PbGeSi2O8 (C2/m)

PbGeSi2O8 was modelled from SnGeSi2O8 (C2/m; itself made from SiO2 by substitution) by replacing Sn by Pb.

How was it computed?
The geometry is from PBEsol (VASP, 520 eV cutoff) under symmetry constraints. Single-point runs followed with G0W0@PBE (VASP). Values from the machine-learned potential SevenNet-0 and r2SCAN (VASP) follow a separate relaxation.

Computing times, on virtual CPUs of a shared server
Method | k-points | One run
PBEsol (VASP) | 5×5×6 | not given
r2SCAN (VASP) | 5×5×6 | not given
HSE06@PBE (GPAW) | 3×3×3 | 2.8 min on 2 CPUs
G0W0@PBE (VASP) | 2×2×3 | not given
SevenNet-0 | n/a | under 1 s on 1 CPU
One run is the wall time to compute the 12-atom cell from scratch, at fixed geometry with those k-points, plus any analysis of its bands, orbitals and charges, which differs between methods.

The G0W0@PBE gap is rough, as its k-mesh is coarse. Spin-orbit coupling is left out of the properties listed below, though the crystal holds Pb.

What does the calculation predict?
Property | Method and value
Band gap (eV) | PBEsol gives 1.29, G0W0@PBE gives 2.70, r2SCAN gives 1.96
Formation energy (eV/atom) | PBEsol gives −1.947, SevenNet-0 gives −1.803
Volume per atom (Å³) | PBEsol gives 9.64, SevenNet-0 gives 9.94, r2SCAN gives 9.57
Bulk modulus (GPa) | PBEsol gives 231, SevenNet-0 gives 228
Harmonic-mean electron mass (m_e) | PBEsol gives 0.257, r2SCAN gives 0.296
Harmonic-mean hole mass (m_e) | PBEsol gives 1.38, r2SCAN gives 1.40
Shear modulus (GPa) | PBEsol gives 123, SevenNet-0 gives 99

In PBEsol the gap is direct; the valence edge is mainly O p.

What is known of its stability?
At 0 K, PBEsol finds no imaginary vibration at the zone centre.

Where are the atoms?
The crystal is monoclinic, C2/m (No. 12), with a = 8.805 Å, b = 5.864 Å, c = 4.482 Å, β = 91.9°. Its sites are O 8j (0.392, 0.276, 0.287), 4i (0.160, 0, 0.203), 4i (0.657, 0, 0.142); Si 4e (1/4, 1/4, 0); Ge 2c (0, 0, 1/2); Pb 2d (0, 1/2, 1/2). Si has 6 O at 1.77 to 1.91 Å; Ge has 6 O at 1.87 to 1.97 Å; Pb has 6 O at 2.09 to 2.15 Å.